Computed properties of TiVO4 (Cmcm)

This crystal was built from CrVO4 (Cmcm) by replacing Cr by Ti.

Method
PBE: plane-wave DFT (Quantum ESPRESSO), gave the structure
SevenNet-0: machine-learned potential, relaxed for itself
r2SCAN: meta-GGA DFT (VASP), at the PBE geometry

Computing times, on virtual CPUs of a shared server
Method | k-points | One run
PBE (Quantum ESPRESSO) | 6×6×5 | 2.2 min on 8 CPUs
r2SCAN (VASP) | 6×6×5 | not given
SevenNet-0 | n/a | under 1 s on 1 CPU
One run is the wall time to compute the 12-atom cell from scratch, at fixed geometry with those k-points, plus any analysis of its bands, orbitals and charges, which differs between methods.

The density of states is a broadened average over interpolated bands, and can be 20% or more from the value at the Fermi level itself. PBE often misses the gap of magnetic compounds like this one. The spins were started parallel, and another order may lie lower.

Structure
Orthorhombic, Cmcm (No. 63), with a = 5.705 Å, b = 8.489 Å, c = 6.139 Å
O 8g (0.236, 0.025, 1/4), 8f (0, 0.230, 0.534)
V 4c (0, 0.646, 1/4)
Ti 4a (0, 0, 0)

Properties
Formation energy (eV/atom): PBE gives −2.622
Spin moment per atom (μB): PBE gives 0.16, r2SCAN gives 0.17
Volume per atom (Å³): PBE gives 12.39, SevenNet-0 gives 12.52
Bulk modulus (GPa): SevenNet-0 gives 79
Density of states within 0.4 eV of E_F (states/eV per atom): PBE gives 0.44, r2SCAN gives 0.36

It has no band gap in PBE, and the states at the Fermi level are mainly Ti d and V d. Local-orbital LDA in the program SIESTA disagrees on the spin moment per atom, giving 0.00 μB.

Experiment
A sample of this composition has been made, with a cell that fits P42/mnm (quoted by Hiroi, 2015).

Stability
At 0 K, SevenNet-0 finds it unstable, with imaginary vibration at the zone centre (down to 132i cm⁻¹).